Tetragonal AgCuZnSiSe4 from first principles

This crystal was derived from AgCuHgSiSe4 (I-4) by replacing Hg by Zn.

How was it computed?
We optimised the atoms and lattice with plane-wave HSE06 in VASP, keeping the symmetry. For comparison we relaxed it with r2SCAN (VASP) and the machine-learned potential PET-OMAD-S.

Computing times, on virtual CPUs of a shared Intel Xeon server
Method | k-points | One run
HSE06 (VASP) | 3×3×3 | 6.1 min on 6 CPUs
r2SCAN (VASP) | 7×7×7 | 4.4 min on 8 CPUs
r2SCAN+rVV10 (VASP) | 7×7×7 | 8.5 min on 16 CPUs
SCAN0 (VASP) | 4×4×4 | 12 min on 16 CPUs
PET-OMAD-S | n/a | under 1 s on 1 CPU
One run is the wall time to compute the 8-atom cell from scratch, at fixed geometry with those k-points, plus any analysis of its bands, orbitals and charges, which differs between methods. Semilocal runs correct the energies, forces and stresses of HSE06 (VASP) for a coarse k-mesh, and a single run's time leaves them out.

Optical values are for the mean permittivity over polarisations, from direct transitions, broadened by 0.1 eV or more, and lack excitons, local fields and phonons. They have a k-mesh of their own (10×10×10), which can leave them a few per cent off. For HSE06 they come from its own bands, often on a coarser mesh. The onset of absorption is not the band gap. In tests on known crystals, it was typically 23% too low in PBEsol and 8% too low in r2SCAN, but 9% too high with the hybrid HSE06. The HSE06 k-mesh is coarse, which can put its gap about 0.05 eV off.

What does the calculation predict?
Property | Method and value
Band gap (eV) | HSE06 gives 1.47, r2SCAN gives 0.71
Formation energy (eV/atom) | HSE06 gives −0.508, r2SCAN gives −0.452, PET-OMAD-S gives −0.346
Volume per atom (Å³) | HSE06 gives 22.95, r2SCAN gives 22.61, PET-OMAD-S gives 22.11
Onset of strong absorption (10 per μm), in eV | HSE06 gives 2.99, r2SCAN gives 2.11

In HSE06 the gap is direct; the valence edge is mainly Se p and Cu d. SCAN0 typically makes a semiconductor's gap 0.7 eV too wide. The hybrid SCAN0 in the program VASP disagrees on the band gap, giving 2.26 eV. optPBE-vdW typically makes a semiconductor's gap 1.0 eV too narrow. OptPBE-vdW in the program VASP disagrees on the band gap, giving 0.15 eV.

What is known of its stability?
At 0 K, PET-OMAD-S finds no imaginary vibration in a supercell of 64 atoms.

Where are the atoms?
The crystal is tetragonal (I-4). Its primitive cell in extended XYZ format, in Å:
8
Lattice="-2.7999 2.7999 5.8542 2.7999 -2.7999 5.8542 2.7999 2.7999 -5.8542" pbc="T T T"
Si 0 2.8 2.927
Cu 0 0 5.854
Se 1.413 -1.229 7.424
Se 1.571 1.386 -1.569
Se 1.386 4.028 1.569
Se 1.229 1.413 4.285
Ag 0 0 0
Zn 2.8 0 2.927